Trigonal LaNiO6I from first principles

The starting structure is a calculated one from the Alexandria database (agm005093581).

Method
HSE06: hybrid DFT (our DFT code), gave the structure
r2SCAN: meta-GGA DFT (our DFT code), relaxed for itself
PBEsol+SOC: plane-wave DFT (VASP), at the HSE06 geometry

Computing times, on virtual CPUs of a shared Intel Xeon server
Method | k-points | One run
HSE06 (our DFT code) | 3×3×3 | 2.1 min on 1 CPU
r2SCAN (our DFT code) | 5×5×5 | 98 s on 1 CPU
PBEsol+SOC (VASP) | 5×5×5 | not given
r2SCAN+rVV10 (our DFT code) | 5×5×5 | 54 s on 1 CPU
mBEEF (VASP) | 5×5×5 | not given
HISS (our DFT code) | 3×3×3 | 2.2 min on 1 CPU
PBEsol+DMFT (w2dynamics) | 8×8×8 | not given
One run is the wall time to compute the 9-atom cell from scratch, at fixed geometry with those k-points, plus any analysis of its bands, orbitals and charges, which differs between methods. Semilocal runs correct the energies, forces and stresses of HSE06 (our DFT code) and HISS (our DFT code) for a coarse k-mesh, and a single run's time leaves them out. DMFT's k-points and times are for primitive cells, which can have fewer atoms, and one run covers its bands and all the iterations of its loop.

The formation energy's elemental references include the I2 molecule. The HSE06 k-mesh is coarse, which can put its gap about 0.05 eV off. Bulk LaNiO6I was computed with parallel spins. At its relaxed geometry under PBEsol, the lower of two antiparallel starts ends within 15 meV per magnetic atom, so the true order is left open.

Structure
The crystal is trigonal (P312). Its primitive cell in fractional coordinates:
a, b, c = 5.197, 5.197, 5.156 Å; α, β, γ = 90°, 90°, 120°
O 0.3817 0.0276 0.707
O 0.9724 0.3542 0.707
O 0.6458 0.6183 0.707
O 0.9724 0.6183 0.293
O 0.6458 0.0276 0.293
O 0.3817 0.3542 0.293
Ni 0.3333 0.6667 0.5
I 0.6667 0.3333 0.5
La 0 0 0

Properties
Method | Band gap (eV) | Formation energy (eV/atom) | Spin moment per atom (μB) | Volume per atom (Å³)
HSE06 | 4.15 | −1.592 | 0.22 | 13.40
r2SCAN | 2.33 | −1.630 | 0.22 | 13.44
PBEsol+SOC | 1.44 | n/a | 0.22 | n/a

Local-orbital BLYP in the program SIESTA disagrees on the volume per atom, giving 14.76 Å³. The hybrid HISS in our DFT code disagrees on the band gap, giving 5.37 eV. Dynamical mean-field theory (PBEsol+DMFT in w2dynamics; U = 8.9 eV and J = 0.93 eV on Ni d; a static U of 3 eV on I p and 8 eV on O p; no 4f states) describes the paramagnet at 600 K. Such results depend on U and J, and a gap is typically 0.6 eV off. The paramagnet is an insulator, whose states are 70% Ni d just below the gap and 1% just above. It has a gap of about 3.5 eV and unscreened d moments of up to 1.9 μB.

Stability
At 0 K, PBEsol in our DFT code finds no imaginary vibration at the zone centre, though the machine-learned potential CHGNet 0.3.0 finds it unstable, with imaginary vibration in a supercell of 72 atoms (down to 32i cm⁻¹).